Relaxed structures: TiRu2Ni2Al3

The amount of Co in TiRu2Ni2Al3 was varied, by putting it in place of one Ru atom in cells of 32 and 16 atoms. In each cell the atoms and the lattice relaxed.

TiRu2Ni2Al3 (Amm2), relaxed in PBEsol (our DFT code):
{"group": "Amm2", "cell": {"a": 3.017, "b": 11.848, "c": 5.731}, "sites": [["Al", "2a", 0, 0, 0.5091], ["Al", "4d", 0, 0.2487, 0.9981], ["Ni", "4e", 0.5, 0.1268, 0.7474], ["Ru", "4e", 0.5, 0.126, 0.2484], ["Ti", "2a", 0, 0, 0.0031]]}

TiRu2Ni2Al3 (Amm2), relaxed in SOGGA11 (VASP):
{"group": "Amm2", "cell": {"a": 3.06, "b": 12.064, "c": 5.845}, "sites": [["Al", "2a", 0, 0, 0.5028], ["Al", "4d", 0, 0.248, 0.9989], ["Ni", "4e", 0.5, 0.1265, 0.7462], ["Ru", "4e", 0.5, 0.127, 0.2497], ["Ti", "2a", 0, 0, 0.0077]]}

TiRu2Ni2Al3 (Amm2), relaxed in r2SCAN+rVV10 (our DFT code):
{"group": "Amm2", "cell": {"a": 3.022, "b": 11.812, "c": 5.745}, "sites": [["Al", "2a", 0, 0, 0.508], ["Al", "4d", 0, 0.2492, 0.9985], ["Ni", "4e", 0.5, 0.1261, 0.7478], ["Ru", "4e", 0.5, 0.1265, 0.2485], ["Ti", "2a", 0, 0, 0.0024]]}

TiRu2Ni2Al3 (Amm2), relaxed in HSE06 (our DFT code):
{"group": "Amm2", "cell": {"a": 3.0, "b": 11.962, "c": 5.719}, "sites": [["Al", "2a", 0, 0, 0.508], ["Al", "4d", 0, 0.2485, 0.9984], ["Ni", "4e", 0.5, 0.1289, 0.7475], ["Ru", "4e", 0.5, 0.1253, 0.2478], ["Ti", "2a", 0, 0, 0.0046]]}

Co substituting for Ru in TiRu2Ni2Al3 (Amm2), 12.5% Co, relaxed in r2SCAN (our DFT code):
32
Lattice="-2.9953 -5.9576 -2.8685 2.9956 -5.9573 2.8675 -5.9915 0.0007 5.7367" pbc="T T T"
Ni -1.505 -7.486 -1.417
Ni -1.515 -4.433 -1.418
Al -2.957 -8.936 0.027
Al -0.041 -8.934 0.024
Al -2.974 -5.975 -0.042
Al -0.007 -2.969 0.007
Ni -1.496 -10.41 1.444
Ru -4.464 -7.463 1.445
Ru 1.468 -7.463 1.438
Ru -4.488 -4.458 1.439
Ru -1.498 -4.466 1.448
Ru 1.492 -4.462 1.437
Ni -1.496 -1.542 1.446
Co -1.498 -7.418 1.451
Ti -2.976 -5.962 2.846
Ti -0.01 -5.963 2.846
Al -5.99 -8.923 2.878
Al -2.952 -8.906 2.861
Al -0.037 -8.909 2.857
Ti -5.995 -5.955 2.855
Al -5.993 -2.993 2.877
Al -2.99 -2.996 2.881
Ru -4.493 -10.405 4.311
Ni -4.496 -7.472 4.316
Ni -1.49 -7.465 4.303
Ni -4.496 -4.451 4.316
Ni -1.48 -4.433 4.322
Ru -4.494 -1.5 4.308
Al -6.026 -5.972 5.693
Al -2.995 -5.953 5.685
Al 0.012 -5.957 5.686
Ti -3.001 -5.955 8.592

Co substituting for Ru in TiRu2Ni2Al3 (Amm2), 12.5% Co, relaxed in PBEsol (our DFT code):
32
Lattice="-2.9875 -5.9495 -2.8579 2.9877 -5.9494 2.8574 -5.9754 0.0004 5.7155" pbc="T T T"
Ni -1.499 -7.478 -1.415
Ni -1.51 -4.424 -1.41
Al -2.947 -8.927 0.031
Al -0.042 -8.926 0.027
Al -2.961 -5.969 -0.045
Al -0.006 -2.96 0.008
Ni -1.491 -10.409 1.442
Ru -4.454 -7.449 1.441
Co -1.493 -7.402 1.449
Ru 1.467 -7.449 1.433
Ru -4.476 -4.457 1.432
Ru -1.494 -4.458 1.444
Ru 1.488 -4.46 1.433
Ni -1.493 -1.537 1.443
Al -0.039 -8.892 2.848
Ti -2.967 -5.955 2.832
Ti -0.012 -5.957 2.832
Ti -5.978 -5.946 2.843
Al -5.975 -8.907 2.869
Al -2.943 -8.89 2.851
Al -5.976 -2.993 2.868
Al -2.984 -2.995 2.872
Ru -4.481 -10.394 4.296
Ni -4.483 -7.466 4.302
Ni -1.488 -7.458 4.292
Ni -4.484 -4.443 4.301
Ni -1.477 -4.423 4.307
Ru -4.482 -1.492 4.292
Al -6.01 -5.965 5.669
Al -2.988 -5.945 5.659
Al 0.008 -5.95 5.661
Ti -2.992 -5.948 8.558

Co substituting for Ru in TiRu2Ni2Al3 (Amm2), 12.5% Co, relaxed in SOGGA11 (VASP):
32
Lattice="-3.0346 -6.064 -2.9153 3.0347 -6.0637 2.9145 -6.0696 0.0004 5.8301" pbc="T T T"
Ni -1.522 -7.617 -1.43
Ni -1.527 -4.514 -1.432
Al -3.013 -9.116 0.017
Al -0.023 -9.114 0.015
Al -3.022 -6.072 -0.018
Al -0.019 -6.07 -0.019
Al 0 -3.008 0.006
Ni -1.518 -10.598 1.478
Ru -4.523 -7.602 1.461
Co -1.518 -7.567 1.462
Ru 1.488 -7.605 1.458
Ru -4.549 -4.527 1.453
Ru -1.518 -4.539 1.463
Ru 1.515 -4.53 1.459
Ni -1.519 -1.563 1.478
Al -6.068 -9.069 2.924
Al -3.006 -9.06 2.913
Al -0.027 -9.062 2.908
Ti -6.073 -6.063 2.872
Ti -3.022 -6.063 2.867
Ti -0.007 -6.065 2.866
Al -6.069 -3.059 2.921
Al -3.031 -3.059 2.923
Ru -4.552 -10.589 4.375
Ni -4.554 -7.61 4.396
Ni -1.513 -7.597 4.385
Ni -4.551 -4.524 4.394
Ni -1.51 -4.513 4.402
Ru -4.552 -1.534 4.371
Al -3.037 -6.061 5.811
Al 0.007 -6.063 5.811
Ti -3.037 -6.065 8.703

Co substituting for Ru in TiRu2Ni2Al3 (Amm2), 12.5% Co, relaxed in r2SCAN+rVV10 (our DFT code):
32
Lattice="-2.9893 -5.9415 -2.8625 2.9897 -5.9412 2.8614 -5.9797 0.0007 5.7247" pbc="T T T"
Ni -1.502 -7.465 -1.415
Ni -1.512 -4.422 -1.415
Al -2.951 -8.911 0.027
Al -0.042 -8.909 0.024
Al -2.968 -5.959 -0.043
Al -0.007 -2.962 0.007
Ni -1.492 -10.382 1.441
Ru -4.455 -7.443 1.442
Co -1.495 -7.398 1.448
Ru 1.466 -7.442 1.435
Ru -1.495 -4.454 1.445
Ru -4.479 -4.446 1.436
Ru 1.489 -4.45 1.433
Ni -1.493 -1.538 1.443
Ti -2.97 -5.946 2.842
Ti -0.01 -5.947 2.842
Al -5.978 -8.9 2.872
Al -2.946 -8.882 2.854
Al -0.037 -8.885 2.851
Ti -5.983 -5.938 2.851
Al -5.981 -2.984 2.871
Al -2.984 -2.987 2.875
Ru -4.484 -10.376 4.302
Ni -4.487 -7.451 4.307
Ni -1.487 -7.445 4.294
Ni -4.487 -4.44 4.306
Ni -1.477 -4.422 4.313
Ru -4.485 -1.496 4.299
Al -6.014 -5.956 5.681
Al -2.989 -5.937 5.673
Al 0.012 -5.941 5.674
Ti -2.996 -5.939 8.576

Co substituting for Ru in TiRu2Ni2Al3 (Amm2), 12.5% Co, relaxed in HSE06 (our DFT code):
32
Lattice="-2.9698 -6.026 -2.8452 2.97 -6.0251 2.843 -5.9384 0.0011 5.6868" pbc="T T T"
Ni -1.488 -7.606 -1.391
Ni -1.501 -4.454 -1.405
Al -2.941 -9.049 0.022
Al -0.029 -9.048 0.02
Al -2.948 -6.041 -0.046
Al -0.008 -2.994 0.007
Ni -1.486 -10.502 1.434
Ru -4.417 -7.531 1.432
Co -1.483 -7.493 1.434
Ru 1.447 -7.532 1.431
Ru -4.449 -4.523 1.426
Ru -1.483 -4.535 1.438
Ru 1.48 -4.526 1.433
Ni -1.487 -1.588 1.435
Al -2.936 -9.002 2.839
Al -0.031 -9.005 2.835
Ti -5.939 -6.022 2.821
Ti -2.957 -6.022 2.814
Ti -0.007 -6.024 2.815
Al -5.932 -9.017 2.853
Al -5.944 -3.036 2.851
Al -2.964 -3.038 2.855
Ru -4.455 -10.547 4.277
Ni -4.453 -7.592 4.279
Ni -1.48 -7.577 4.254
Ni -4.453 -4.46 4.278
Ni -1.469 -4.453 4.285
Ru -4.455 -1.504 4.276
Al -5.964 -6.036 5.638
Al -2.975 -6.02 5.634
Al 0.011 -6.025 5.637
Ti -2.972 -6.023 8.51

Co substituting for Ru in TiRu2Ni2Al3 (Amm2), 25% Co, relaxed in r2SCAN (our DFT code):
16
Lattice="0 0.0005 5.7229 -5.9445 0 0 2.9722 -5.9648 2.8609" pbc="T T T"
Ni -4.458 -1.526 1.436
Ni -1.486 -1.546 1.444
Al -5.919 -0.017 2.817
Al -2.998 -0.017 2.817
Al -3.011 -2.983 2.889
Al 0.039 -2.983 2.889
Ni 1.486 -4.473 4.303
Ni -1.486 -4.424 4.314
Co -4.458 -1.459 4.308
Ru -1.486 -1.508 4.3
Al -3.011 -2.953 5.713
Al 0.039 -2.953 5.713
Ti -5.929 -0.005 5.703
Ti -2.987 -0.005 5.703
Ru -1.486 -4.46 7.17
Ru 1.486 -4.474 7.152

Co substituting for Ru in TiRu2Ni2Al3 (Amm2), 25% Co, relaxed in PBEsol (our DFT code):
16
Lattice="0 0.0001 5.7035 -5.934 0 0 2.967 -5.9508 2.8516" pbc="T T T"
Ni -4.45 -1.523 1.431
Ni -1.483 -1.54 1.441
Al -5.905 -0.018 2.805
Al -2.996 -0.018 2.805
Al -3.008 -2.978 2.883
Al 0.041 -2.978 2.883
Ni 1.483 -4.477 4.291
Ni -1.483 -4.411 4.301
Ru -1.483 -1.502 4.286
Co -4.45 -1.45 4.296
Al -3.007 -2.942 5.693
Al 0.04 -2.942 5.693
Ti -5.917 -0.006 5.679
Ti -2.984 -0.006 5.679
Ru 1.483 -4.467 7.128
Ru -1.483 -4.445 7.147

Co substituting for Ru in TiRu2Ni2Al3 (Amm2), 25% Co, relaxed in SOGGA11 (VASP):
16
Lattice="0 0.0007 5.8215 -6.0386 0 0 3.0193 -6.0688 2.91" pbc="T T T"
Ni -1.51 -1.567 1.479
Ni -4.529 -1.544 1.472
Al -3.045 -3.054 2.928
Al 0.025 -3.054 2.928
Al -6.023 -0.007 2.893
Al -3.035 -0.007 2.893
Ni -1.51 -4.506 4.397
Ni 1.51 -4.546 4.383
Co -4.529 -1.503 4.371
Ru -1.51 -1.542 4.37
Al -3.048 -2.999 5.817
Al 0.029 -2.999 5.817
Ti -6.028 -0.002 5.775
Ti -3.03 -0.002 5.775
Ru -1.51 -4.538 7.286
Ru 1.51 -4.536 7.271

Co substituting for Ru in TiRu2Ni2Al3 (Amm2), 25% Co, relaxed in r2SCAN+rVV10 (our DFT code):
16
Lattice="0 0.0005 5.7105 -5.9314 0 0 2.9657 -5.9497 2.8547" pbc="T T T"
Ni -4.449 -1.522 1.433
Ni -1.483 -1.542 1.441
Al -5.906 -0.017 2.811
Al -2.991 -0.017 2.811
Al -3.005 -2.974 2.883
Al 0.039 -2.974 2.883
Ni 1.483 -4.462 4.294
Ni -1.483 -4.413 4.304
Co -4.449 -1.455 4.298
Ru -1.483 -1.504 4.291
Al -3.004 -2.946 5.7
Al 0.039 -2.946 5.7
Ti -5.916 -0.005 5.692
Ti -2.981 -0.005 5.692
Ru 1.483 -4.463 7.136
Ru -1.483 -4.447 7.154

Co substituting for Ru in TiRu2Ni2Al3 (Amm2), 25% Co, relaxed in HSE06 (our DFT code):
16
Lattice="0 0.0024 5.673 -5.8987 0 0 2.9493 -6.0296 2.834" pbc="T T T"
Ni -4.424 -1.576 1.425
Ni -1.475 -1.587 1.431
Al -5.877 -0.012 2.789
Al -2.971 -0.012 2.789
Al -2.976 -3.025 2.859
Al 0.027 -3.025 2.859
Ni 1.475 -4.493 4.266
Ni -1.475 -4.44 4.277
Co -4.424 -1.462 4.269
Ru -1.475 -1.507 4.264
Al -2.978 -2.979 5.665
Al 0.028 -2.979 5.665
Ru -1.475 -4.533 7.11
Ru 1.475 -4.532 7.094
Ti -2.939 -6.025 8.484
Ti -0.011 -6.025 8.484
